Relaxed structures: Ni3Au2AgBi2

In Ni3Au2AgBi2, every Bi atom was replaced by Ge, In or Pb. Each began in the structure of Ni3Au2AgBi2, and the atoms and the lattice relaxed within its symmetry.

Ni3Au2AgBi2 (Amm2), unstable to distortion according to a learned potential, relaxed in PBEsol (VASP):
{"group": "Amm2", "cell": {"a": 4.209, "b": 6.371, "c": 10.226}, "sites": [["Ag", "2a", 0, 0, 0.846], ["Au", "4d", 0, 0.2156, 0.0771], ["Bi", "2a", 0, 0, 0.3394], ["Bi", "2b", 0.5, 0, 0.6581], ["Ni", "2b", 0.5, 0, 0.1718], ["Ni", "4e", 0.5, 0.2341, 0.4153]]}

Ni3Au2AgGe2 (Amm2), relaxed in PBEsol (VASP):
{"group": "Amm2", "cell": {"a": 3.472, "b": 7.936, "c": 8.312}, "sites": [["Ag", "2a", 0, 0, 0.8818], ["Au", "4d", 0, 0.2494, 0.6255], ["Ge", "2a", 0, 0, 0.328], ["Ge", "2b", 0.5, 0, 0.6288], ["Ni", "2b", 0.5, 0, 0.129], ["Ni", "4e", 0.5, 0.1926, 0.3907]]}

Ni3Au2AgIn2 (Amm2), relaxed in PBEsol (VASP):
{"group": "Amm2", "cell": {"a": 4.428, "b": 5.648, "c": 9.752}, "sites": [["Ag", "2a", 0, 0, 0.8385], ["Au", "4d", 0, 0.2423, 0.0801], ["In", "2a", 0, 0, 0.3331], ["In", "2b", 0.5, 0, 0.6688], ["Ni", "2b", 0.5, 0, 0.1662], ["Ni", "4e", 0.5, 0.2454, 0.4166]]}

Ni3Au2AgPb2 (Amm2), unstable to distortion according to a learned potential, relaxed in PBEsol (VASP):
{"group": "Amm2", "cell": {"a": 4.064, "b": 6.64, "c": 10.398}, "sites": [["Ag", "2a", 0, 0, 0.8725], ["Au", "4d", 0, 0.2296, 0.0938], ["Ni", "2b", 0.5, 0, 0.0576], ["Ni", "4e", 0.5, 0.1984, 0.4339], ["Pb", "2a", 0, 0, 0.3349], ["Pb", "2b", 0.5, 0, 0.6795]]}

Ni3Au2AgIn2 (Amm2), held on the lattice of Ni3Au2AgBi2, relaxed in r2SCAN (VASP):
{"group": "Amm2", "cell": {"a": 4.123, "b": 6.606, "c": 10.556}, "sites": [["Ag", "2a", 0, 0, 0.844], ["Au", "4d", 0, 0.2142, 0.0784], ["In", "2a", 0, 0, 0.3363], ["In", "2b", 0.5, 0, 0.6463], ["Ni", "2b", 0.5, 0, 0.1819], ["Ni", "4e", 0.5, 0.2038, 0.4173]]}

Ni3Au2AgIn2 (Amm2), held on the lattice of Ni3Au2AgBi2, relaxed in PBEsol (VASP):
{"group": "Amm2", "cell": {"a": 4.209, "b": 6.372, "c": 10.227}, "sites": [["Ag", "2a", 0, 0, 0.8423], ["Au", "4d", 0, 0.2214, 0.0804], ["In", "2a", 0, 0, 0.3399], ["In", "2b", 0.5, 0, 0.6534], ["Ni", "2b", 0.5, 0, 0.1776], ["Ni", "4e", 0.5, 0.2216, 0.413]]}
